Relaxed structures: In2GaSb3

Superlattices of In2GaSb3 and In2AlSb3 were built with (0001) interfaces. Each has n planes of Ga and then n of Al, and n was varied. Indices refer to the conventional cell of the ordered crystal (P3m1). On the cubic axes of the simpler crystal in which Ga and In aren't told apart, (0001) is of the type {111}. Each stands free: its atoms and lattice relaxed, so the two kinds of layer share one in-plane lattice. The two pure crystals are given unstrained, in the same structure.

In4AlGaSb6 (P3m1), 2 + 2 superlattice, relaxed in PBE (VASP):
{"group": "P3m1", "cell": {"a": 4.605, "c": 44.948}, "sites": [["Al", "1a", 0, 0, 0.0833], ["Al", "1a", 0, 0, 0.3332], ["Ga", "1a", 0, 0, 0.5828], ["Ga", "1a", 0, 0, 0.8328], ["In", "1b", "1/3", "2/3", 0.0014], ["In", "1b", "1/3", "2/3", 0.2515], ["In", "1b", "1/3", "2/3", 0.5016], ["In", "1b", "1/3", "2/3", 0.7516], ["In", "1c", "2/3", "1/3", 0.1655], ["In", "1c", "2/3", "1/3", 0.4155], ["In", "1c", "2/3", "1/3", 0.6653], ["In", "1c", "2/3", "1/3", 0.9153], ["Sb", "1a", 0, 0, 0.1432], ["Sb", "1a", 0, 0, 0.3932], ["Sb", "1a", 0, 0, 0.6429], ["Sb", "1a", 0, 0, 0.8929], ["Sb", "1b", "1/3", "2/3", 0.0654], ["Sb", "1b", "1/3", "2/3", 0.3155], ["Sb", "1b", "1/3", "2/3", 0.5654], ["Sb", "1b", "1/3", "2/3", 0.8154], ["Sb", "1c", "2/3", "1/3", 0.2291], ["Sb", "1c", "2/3", "1/3", 0.4791], ["Sb", "1c", "2/3", "1/3", 0.729], ["Sb", "1c", "2/3", "1/3", 0.979]]}
